Crystal record: BaCaRuBO6 (F-43m)

BaCaRuBO6 was derived from Ba2RuAlO6 (Fm-3m) by replacing 50% of the Ba by Ca in an ordered pattern, then replacing Al by B.

How was it computed?
The geometry is from HSE06 (our DFT code, 420 eV cutoff) under symmetry constraints. Single-point runs followed with r2SCAN+SOC (VASP). Values from r2SCAN (our DFT code) follow a separate relaxation.

Computing times, on virtual CPUs of a shared AMD EPYC server
Method | k-points | One run
HSE06 (our DFT code) | 8×8×8 | 67 s on 12 CPUs
r2SCAN (our DFT code) | 8×8×8 | 65 s on 1 CPU
r2SCAN+SOC (VASP) | 8×8×8 | not given
SCAN (VASP) | 8×8×8 | not given
MVS (VASP) | 8×8×8 | not given
PBEsol+DMFT (w2dynamics) | 12×12×12 | not given
One run is the wall time to compute the 10-atom cell from scratch, at fixed geometry with those k-points, plus any analysis of its bands, orbitals and charges, which differs between methods. DMFT's k-points and times are for primitive cells, which can have fewer atoms, and one run covers its bands and all the iterations of its loop.

A machine-learned potential finds that this structure, once disturbed, distorts and gains at least 474 meV per atom. Bulk BaCaRuBO6 was computed with parallel spins. At its relaxed geometry under PBEsol, the lower of two antiparallel starts ends about 105 meV per magnetic atom lower, so the moment, gap and stability given are not the ground state's. That test may not hold for HSE06, which finds much larger moments.

Where are the atoms?
The crystal is cubic (F-43m). Its primitive cell in extended XYZ format, in Å:
10
Lattice="0 3.7378 3.7378 3.7378 0 3.7378 3.7378 3.7378 0" pbc="T T T"
O 1.775 3.738 3.738
O 5.701 3.738 3.738
O 3.738 1.775 3.738
O 3.738 5.701 3.738
O 3.738 3.738 1.775
O 3.738 3.738 5.701
B 0 0 0
Ru 3.738 3.738 3.738
Ca 1.869 1.869 1.869
Ba 5.607 5.607 5.607

What does the calculation predict?
Method | Band gap (eV) | Formation energy (eV/atom) | Spin moment per atom (μB) | Volume per atom (Å³)
HSE06 | 1.45 | −1.637 | 0.30 | 10.44
r2SCAN | 0.25 | −1.829 | 0.30 | 10.61
r2SCAN+SOC | 0.21 | n/a | 0.30 | n/a

PBEsol in our DFT code disagrees on the spin moment per atom, giving 0.11 μB. Dynamical mean-field theory (PBEsol+DMFT in w2dynamics; U = 4.8 eV and J = 0.62 eV on Ru d; a static U of 8 eV on O p) describes the paramagnet at 600 K. Such results depend on U and J, and a gap is typically 0.6 eV off. The paramagnet is an insulator, whose states are 49% Ru d just below the gap and 69% just above. It has a gap of about 0.8 eV and unscreened d moments of up to 2.2 μB.

What is known of its stability?
At 0 K, PBEsol in our DFT code finds it unstable in this magnetic order.